Relaxed structures: Sn2Se3

One point defect at a time was put into Sn2Se3: Se vacancy (site 2 of 3); Sn vacancy (4-fold site); H interstitial. The perfect cell has 30 atoms. Its lattice was held, and the atoms relaxed.

Sn2Se3 (Cc), relaxed in r2SCAN:
{"group": "Cc", "cell": {"a": 7.596, "b": 11.859, "c": 7.856, "beta": 110.15}, "sites": [["Se", "4a", 0.1687, 0.2097, 0.0484], ["Se", "4a", 0.2359, 0.1318, 0.6044], ["Se", "4a", 0.2661, 0.4806, 0.665], ["Sn", "4a", 0.4388, 0.1104, 0.3843], ["Sn", "4a", 0.4985, 0.4773, 0.4874]]}

Sn2Se3 (Cc), relaxed in PBEsol:
{"group": "Cc", "cell": {"a": 7.551, "b": 11.768, "c": 7.594, "beta": 109.55}, "sites": [["Se", "4a", 0.1686, 0.2193, 0.0589], ["Se", "4a", 0.2486, 0.1159, 0.6162], ["Se", "4a", 0.258, 0.477, 0.6657], ["Sn", "4a", 0.4365, 0.0977, 0.3622], ["Sn", "4a", 0.4964, 0.4678, 0.4866]]}

A neutral Se vacancy (site 2 of 3) in Sn2Se3 (Cc), 30-atom cell, relaxed in r2SCAN:
29
Lattice="1.2991 -5.9296 7.341 1.2991 5.9296 7.341 -10.0902 0 7.6621" pbc="T T T"
Sn -1.253 -0.269 3.587
Se -0.005 -2.451 3.867
Se 0.196 1.577 4.512
Se -3.469 -0.234 4.95
Sn 1.146 -1.474 6.505
Sn -2.484 0.272 7.321
Sn -9.712 -0.09 7.627
Se -1.363 2.483 7.818
Se -1.043 -1.647 8.067
Se -4.694 0.225 8.7
Sn -3.799 -4.578 10.241
Sn -0.124 1.289 10.295
Sn -7.852 1.333 10.471
Sn -3.73 -0.252 11.07
Se -2.568 -2.443 11.543
Se -6.446 3.441 11.627
Se -2.256 1.601 11.93
Se -5.864 -4.507 11.99
Se 1.708 -0.115 12.288
Se -5.935 -0.239 12.446
Sn -1.31 -1.259 13.981
Sn -5.472 4.64 14.055
Sn -5.006 0.296 14.785
Se -4.08 2.616 15.238
Se -7.613 -3.543 15.37
Se -3.414 -1.418 15.705
Se 0.58 0.194 15.875
Se -7.225 0.234 16.147
Sn -6.277 -0.236 18.491

A neutral Se vacancy (site 2 of 3) in Sn2Se3 (Cc), 30-atom cell, relaxed in PBEsol:
29
Lattice="1.3626 -5.8842 7.1331 1.3626 5.8842 7.1331 -9.9628 0 7.3353" pbc="T T T"
Sn -1.185 -0.341 3.539
Se -0.006 -2.536 3.919
Se 0.255 1.471 4.583
Se -3.441 -0.215 4.811
Sn 1.201 -1.316 6.289
Sn -2.439 0.401 7.124
Sn -9.484 0.029 7.293
Se -1.412 2.624 7.74
Se -0.92 -1.398 8.054
Se -4.72 0.246 8.392
Sn -3.587 -4.772 9.557
Sn 0.005 1.179 9.785
Sn -7.731 1.244 10.09
Sn -3.679 -0.42 10.675
Se -6.303 3.351 11.103
Se -2.603 -2.61 11.311
Se -5.568 -4.716 11.546
Se -2.085 1.328 11.602
Se -5.893 -0.244 12.03
Se 1.768 -0.087 11.971
Sn -1.124 -1.12 13.217
Sn -5.244 4.755 13.431
Sn -4.829 0.403 14.28
Se -3.785 2.646 14.802
Se -7.422 -3.377 14.914
Se -3.136 -1.273 15.162
Se 0.783 0.124 15.415
Se -7.095 0.397 15.577
Sn -6.114 -0.297 17.837

A neutral Sn vacancy (4-fold site) in Sn2Se3 (Cc), 30-atom cell, relaxed in r2SCAN:
29
Lattice="1.2991 -5.9296 7.341 1.2991 5.9296 7.341 -10.0902 0 7.6621" pbc="T T T"
Se -1.807 0.016 1.566
Sn -0.959 -0.25 4.002
Se 0.325 -2.376 4.589
Se -3.236 -0.504 5.188
Se 0.623 1.276 5.362
Sn 1.16 -1.198 6.821
Sn -2.706 0.276 7.547
Se -1.968 2.617 7.98
Se -0.787 -1.102 8.655
Se -4.838 -0.443 8.761
Sn -0.198 1.528 9.811
Sn -3.762 -4.847 10.092
Sn -7.739 0.834 10.83
Se -6.533 3.317 10.879
Sn -3.969 -0.438 11.192
Se -2.269 1.419 11.73
Se -6.013 -4.998 11.861
Se -2.614 -2.394 12.041
Se 1.532 -0.319 12.207
Se -5.996 -0.02 12.619
Sn -5.25 4.429 13.123
Sn -1.387 -0.522 13.599
Sn -8.658 -5.65 14.784
Se -7.041 4.328 15.124
Se -3.598 -0.167 15.216
Se -7.593 -3.352 15.252
Se -3.629 2.22 15.357
Se -7.354 0.463 15.853
Sn -6.602 -0.45 18.138

A neutral Sn vacancy (4-fold site) in Sn2Se3 (Cc), 30-atom cell, relaxed in PBEsol:
29
Lattice="1.3626 -5.8842 7.1331 1.3626 5.8842 7.1331 -9.9628 0 7.3353" pbc="T T T"
Sn -0.959 -0.303 3.789
Se 0.314 -2.464 4.319
Se -3.23 -0.528 5.004
Se 0.634 1.265 5.114
Sn -2.567 0.304 7.324
Se -1.751 2.646 7.7
Se -0.645 -1.092 8.385
Se -4.751 -0.469 8.461
Se -0.574 5.854 8.518
Sn 0.041 1.477 9.528
Sn -3.598 -4.741 9.843
Sn -7.564 0.831 10.284
Se -6.315 3.291 10.41
Sn -3.864 -0.47 10.901
Se -2.128 1.37 11.387
Se -5.853 -4.961 11.562
Se -2.534 -2.462 11.728
Se 1.618 -0.342 11.807
Se -5.935 0.05 12.268
Sn -5.06 4.329 12.731
Sn -1.269 -0.559 13.248
Sn -8.665 -1.178 13.821
Sn -8.482 -5.619 14.234
Se -6.896 4.242 14.692
Se -7.421 -3.344 14.822
Se -3.499 -0.041 14.767
Se -3.435 2.366 14.926
Se -7.23 0.598 15.299
Sn -6.319 -0.428 17.485

A neutral H interstitial in Sn2Se3 (Cc), 30-atom cell, relaxed in r2SCAN:
31
Lattice="1.2991 -5.9296 7.341 1.2991 5.9296 7.341 -10.0902 0 7.6621" pbc="T T T"
Sn -1.197 -0.316 3.573
Se 0.12 -2.406 3.973
Se -3.479 -0.684 4.726
Se 0.351 1.397 4.713
Sn -6.379 -1.137 6.617
Sn -2.855 1.153 6.889
Se -1.486 -0.938 7.868
Se -1.421 2.817 8.226
Se -4.985 0.605 8.319
Se -0.652 -5.389 8.643
Sn -0.348 0.896 9.741
Sn -3.516 -1.229 9.846
Sn -3.493 -4.791 10.39
Sn -7.616 1.354 10.39
Se -2.494 0.686 11.432
Se -6.308 3.498 11.509
Se -5.627 -4.582 12.151
Se -2.222 -3.05 12.398
Se 1.844 0.083 12.36
Se -5.941 -0.632 12.736
H -5.777 -1.939 13.406
Sn -1.337 -0.797 13.58
Sn -8.943 -0.974 13.743
Se -3.629 2.617 14.561
Sn -4.94 0.499 14.893
Sn -8.521 -5.482 14.999
Se -7.426 -3.287 15.63
Se -3.17 -1.064 15.749
Se -7.04 4.456 15.731
Se -7.058 0.645 16.347
Sn -6.14 -0.181 18.576

A neutral H interstitial in Sn2Se3 (Cc), 30-atom cell, relaxed in PBEsol:
31
Lattice="1.3626 -5.8842 7.1331 1.3626 5.8842 7.1331 -9.9628 0 7.3353" pbc="T T T"
Sn -1.333 -0.402 3.409
Se -0.057 -2.539 3.805
Se 0.314 1.286 4.459
Se -3.584 -0.755 4.635
Sn 1.028 -1.053 5.92
Sn -6.183 -1.083 6.387
Sn -2.75 1.154 6.692
Se -1.264 -0.876 7.58
Se -1.356 2.905 8.057
Se -8.238 -1.292 8.189
Se -4.85 0.643 8.195
Se -0.732 -5.204 8.337
Sn -0.034 1.01 9.45
Sn -7.527 1.284 9.847
Sn -3.347 -1.08 9.924
Sn -3.437 -4.85 9.976
Se -2.069 0.834 11.258
Se -6.187 3.349 11.274
Se -5.563 -4.53 11.71
Se -2.096 -3.056 11.912
Se 1.849 -0.011 11.894
Se -5.5 -0.374 11.953
H -5.662 -1.773 12.469
Sn -0.973 -0.931 13.258
Sn -4.623 0.467 14.338
Sn -8.434 -5.391 14.396
Se -3.477 2.688 14.688
Se -7.34 -3.174 14.943
Se -2.928 -1.165 15.285
Se -6.881 0.303 15.608
Sn -5.902 -0.302 17.913
